Relaxed structures: La2GaAl2As

Biaxial strain was applied to La2GaAl2As in the (001) plane. Positive strain is tensile. Indices refer to the conventional cell of the ordered crystal (Imm2). The atoms and the rest of the lattice relaxed, so that the only stress is the imposed one.

La2GaAl2As (Imm2), +0.8% biaxial strain in the (001) plane, relaxed in PBEsol (VASP):
{"group": "Imm2", "cell": {"a": 4.363, "b": 4.376, "c": 14.628}, "sites": [["Al", "2a", 0, 0, 0.7888], ["Al", "2b", 0, 0.5, 0.044], ["As", "2a", 0, 0, 0.958], ["Ga", "2b", 0, 0.5, 0.2108], ["La", "2a", 0, 0, 0.3755], ["La", "2b", 0, 0.5, 0.6229]]}

La2GaAl2As (Imm2), +1.6% biaxial strain in the (001) plane, relaxed in PBEsol (VASP):
{"group": "Imm2", "cell": {"a": 4.397, "b": 4.411, "c": 14.558}, "sites": [["Al", "2a", 0, 0, 0.7888], ["Al", "2b", 0, 0.5, 0.0437], ["As", "2a", 0, 0, 0.9585], ["Ga", "2b", 0, 0.5, 0.2113], ["La", "2a", 0, 0, 0.3753], ["La", "2b", 0, 0.5, 0.6224]]}

La2GaAl2As (Imm2), +2.4% biaxial strain in the (001) plane, relaxed in PBEsol (VASP):
{"group": "Imm2", "cell": {"a": 4.432, "b": 4.446, "c": 14.488}, "sites": [["Al", "2a", 0, 0, 0.0433], ["Al", "2b", 0, 0.5, 0.7887], ["As", "2b", 0, 0.5, 0.9591], ["Ga", "2a", 0, 0, 0.2118], ["La", "2a", 0, 0, 0.6221], ["La", "2b", 0, 0.5, 0.375]]}

La2GaAl2As (Imm2), +2.4% biaxial strain in the (001) plane, other dimensions held, relaxed in PBEsol (VASP):
{"group": "Imm2", "cell": {"a": 4.432, "b": 4.446, "c": 14.701}, "sites": [["Al", "2a", 0, 0, 0.7889], ["Al", "2b", 0, 0.5, 0.0438], ["As", "2a", 0, 0, 0.9584], ["Ga", "2b", 0, 0.5, 0.2112], ["La", "2a", 0, 0, 0.3752], ["La", "2b", 0, 0.5, 0.6224]]}
